Relaxed structures: ReSTe

A uniaxial stress strained ReSTe along [110]. Positive strain is tensile. The atoms and the rest of the lattice relaxed, so that the only stress is the imposed one.

ReSTe (F-43m), relaxed in r2SCAN:
{"group": "F-43m", "cell": {"a": 10.136}, "sites": [["Re", "16e", 0.0973, 0.0973, 0.9027], ["S", "16e", 0.1284, 0.1284, 0.1284], ["Te", "16e", 0.1278, 0.1278, 0.6278]]}

ReSTe (F-43m), -3% uniaxial strain along [110], relaxed in r2SCAN:
{"group": "Imm2", "cell": {"a": 6.952, "b": 7.208, "c": 10.232}, "sites": [["Re", "4c", 0.197, 0.5, 0.0968], ["Re", "4d", 0, 0.3059, 0.9031], ["S", "4c", 0.2361, 0, 0.3733], ["S", "4d", 0, 0.242, 0.1262], ["Te", "4c", 0.2478, 0, 0.8702], ["Te", "4d", 0, 0.2484, 0.6304]]}

ReSTe (F-43m), -3% uniaxial strain along [110], relaxed in PBEsol:
{"group": "Imm2", "cell": {"a": 6.877, "b": 7.138, "c": 10.122}, "sites": [["Re", "4c", 0.1978, 0, 0.0972], ["Re", "4d", 0, 0.1946, 0.9028], ["S", "4c", 0.2329, 0.5, 0.3717], ["S", "4d", 0, 0.2609, 0.1278], ["Te", "4c", 0.2492, 0.5, 0.8709], ["Te", "4d", 0, 0.2494, 0.6296]]}

ReSTe (F-43m), -1.5% uniaxial strain along [110], relaxed in r2SCAN:
{"group": "Imm2", "cell": {"a": 7.06, "b": 7.184, "c": 10.184}, "sites": [["Re", "4c", 0.1958, 0.5, 0.0971], ["Re", "4d", 0, 0.3056, 0.9028], ["S", "4c", 0.2396, 0, 0.3724], ["S", "4d", 0, 0.2425, 0.1273], ["Te", "4c", 0.2464, 0, 0.8713], ["Te", "4d", 0, 0.2463, 0.6291]]}

ReSTe (F-43m), -1.5% uniaxial strain along [110], relaxed in PBEsol:
{"group": "Imm2", "cell": {"a": 6.983, "b": 7.114, "c": 10.078}, "sites": [["Re", "4c", 0.1965, 0, 0.0975], ["Re", "4d", 0, 0.1949, 0.9026], ["S", "4c", 0.2364, 0.5, 0.371], ["S", "4d", 0, 0.2606, 0.1288], ["Te", "4c", 0.2477, 0.5, 0.8718], ["Te", "4d", 0, 0.2516, 0.6283]]}

ReSTe (F-43m), +1.5% uniaxial strain along [110], relaxed in r2SCAN:
{"group": "Imm2", "cell": {"a": 7.153, "b": 7.275, "c": 10.083}, "sites": [["Re", "4c", 0.1948, 0, 0.0975], ["Re", "4d", 0, 0.1935, 0.9024], ["S", "4c", 0.244, 0.5, 0.3703], ["S", "4d", 0, 0.2532, 0.1294], ["Te", "4c", 0.2426, 0.5, 0.8736], ["Te", "4d", 0, 0.2577, 0.6267]]}

ReSTe (F-43m), +1.5% uniaxial strain along [110], relaxed in PBEsol:
{"group": "Imm2", "cell": {"a": 7.068, "b": 7.196, "c": 9.981}, "sites": [["Re", "4c", 0.1955, 0.5, 0.0979], ["Re", "4d", 0, 0.3059, 0.9022], ["S", "4c", 0.2406, 0, 0.3689], ["S", "4d", 0, 0.2435, 0.1309], ["Te", "4c", 0.2442, 0, 0.8741], ["Te", "4d", 0, 0.2445, 0.626]]}

ReSTe (F-43m), +3% uniaxial strain along [110], relaxed in r2SCAN:
{"group": "Imm2", "cell": {"a": 7.143, "b": 7.382, "c": 10.023}, "sites": [["Re", "4c", 0.1949, 0, 0.0977], ["Re", "4d", 0, 0.1924, 0.9021], ["S", "4c", 0.245, 0.5, 0.3689], ["S", "4d", 0, 0.2495, 0.1305], ["Te", "4c", 0.2408, 0.5, 0.8752], ["Te", "4d", 0, 0.2601, 0.6255]]}

ReSTe (F-43m), +3% uniaxial strain along [110], relaxed in PBEsol:
{"group": "Imm2", "cell": {"a": 7.06, "b": 7.302, "c": 9.916}, "sites": [["Re", "4c", 0.1956, 0.5, 0.098], ["Re", "4d", 0, 0.3071, 0.9019], ["S", "4c", 0.2417, 0, 0.3674], ["S", "4d", 0, 0.2473, 0.1322], ["Te", "4c", 0.242, 0, 0.876], ["Te", "4d", 0, 0.2417, 0.6245]]}

ReSTe (F-43m), +3% uniaxial strain along [110], other dimensions held, relaxed in r2SCAN:
{"group": "Imm2", "cell": {"a": 7.167, "b": 7.382, "c": 10.136}, "sites": [["Re", "4c", 0.1947, 0, 0.0973], ["Re", "4d", 0, 0.1924, 0.9026], ["S", "4c", 0.2455, 0.5, 0.3709], ["S", "4d", 0, 0.2496, 0.1286], ["Te", "4c", 0.2412, 0.5, 0.8734], ["Te", "4d", 0, 0.2597, 0.6272]]}

ReSTe (F-43m), +3% uniaxial strain along [110], other dimensions held, relaxed in PBEsol:
{"group": "Imm2", "cell": {"a": 7.09, "b": 7.302, "c": 10.026}, "sites": [["Re", "4c", 0.1954, 0.5, 0.0976], ["Re", "4d", 0, 0.3071, 0.9024], ["S", "4c", 0.2424, 0, 0.3694], ["S", "4d", 0, 0.2473, 0.1303], ["Te", "4c", 0.2422, 0, 0.8741], ["Te", "4d", 0, 0.242, 0.6262]]}
